Cubic Na4Cu3NiF12 from first principles

The starting structure is that of K4MgCu3F12 (Im-3m), with Mg replaced by Ni, and K replaced by Na.

Method
VASP relaxed the atoms and the lattice in PBE+U, with PBE PAW potentials (F, Na_pv, Ni_pv, Cu), a 520 eV cutoff, Gaussian smearing of 0.05 eV, U = 6.2 eV on Ni d and 4×4×4 k-points along the computed cell's own vectors. The spins are collinear and spin–orbit coupling is left out, so no moment has an orbital part. An atom's moment is the part within a sphere round it, so the atoms' moments needn't add up to the cell's. In a test, such moments on V to Ni lay typically 0.2 to 0.4 μB from measured ordered moments. In a test, a search of spin orders like the one below ended with antiparallel spins for three in four known antiferromagnets, and with parallel ones for seven in eight ferromagnets.

Computing times, on virtual CPUs of a shared server
Method | k-points | Work | Runs | Total CPU time
PBE+U (VASP) | 4×4×4 | 1 cell of 20 atoms, relaxed | 7 | 26 h
A total includes any relaxation, mostly from another method's geometry, and further runs for band edges, spin states, other properties or references, whose cells and meshes can differ.

A machine-learned potential finds that the relaxed structure, once disturbed, distorts and gains about 44 meV per atom or more. The PBE+U formation energy is against the pure elements, each relaxed by the same method but with no U on Ni. It includes the fitted corrections of Wang et al. (2021) that the Materials Project uses: −0.462 eV for each F and −2.541 eV for each Ni. In a test on known compounds, such values lay typically 0.05 eV per atom from measured enthalpies, and over 0.18 in one case of ten. It doesn't show whether the crystal is stable against other compounds.

Structure
The crystal is cubic (Im-3m). Its 20-atom cell in JSON:
{"lattice_angstrom": [[-4.0008, 4.0008, 4.0008], [4.0008, -4.0008, 4.0008], [4.0008, 4.0008, -4.0008]], "species": ["F", "F", "F", "F", "F", "F", "F", "F", "F", "F", "F", "F", "Na", "Na", "Na", "Na", "Ni", "Cu", "Cu", "Cu"], "fractional": [[0.25, 0.5, 0.75], [0.2485, 0.2485, 0.0], [0.0, 0.7515, 0.7515], [0.0, 0.2485, 0.2485], [0.2485, 0.0, 0.2485], [0.7515, 0.7515, 0.0], [0.7515, 0.0, 0.7515], [0.75, 0.5, 0.25], [0.5, 0.75, 0.25], [0.5, 0.25, 0.75], [0.75, 0.25, 0.5], [0.25, 0.75, 0.5], [0.5, 0.5, 0.5], [0.0, 0.5, 0.0], [0.5, 0.0, 0.0], [0.0, 0.0, 0.5], [0.0, 0.0, 0.0], [0.5, 0.5, 0.0], [0.0, 0.5, 0.5], [0.5, 0.0, 0.5]]}

Spin moments in μB, in the same order of atoms:
PBE+U: 0.08 0.02 0.02 0.02 0.02 0.02 0.02 0.08 0.08 0.08 0.08 0.08 0.00 0.00 0.00 0.00 −1.79 0.72 0.72 0.72

Results
Property | Method and value
Net spin moment of the 20-atom cell | PBE+U gives 0.99 μB
Formation energy | PBE+U gives −2.334 eV/atom
Volume | PBE+U gives 12.81 Å³ per atom

In PBE+U the state given has antiparallel spins that don't cancel, and no gap or one of under 0.1 eV. Its spins started with sizes of 3 μB on Ni and 1 μB on Cu. The crystal was first relaxed from a start with parallel spins, and two other patterns of signs were then tried at that geometry. The lower lay 52 meV per atom of Cu or Ni below the first state, so it was relaxed in its turn and is the one given. The first had parallel spins, with a net moment of 4.99 μB for this cell. An order that wasn't tried may lie lower. The relaxation kept the symmetry of the atoms and their starting spins. Any distortions of under 0.02 Å were then averaged out.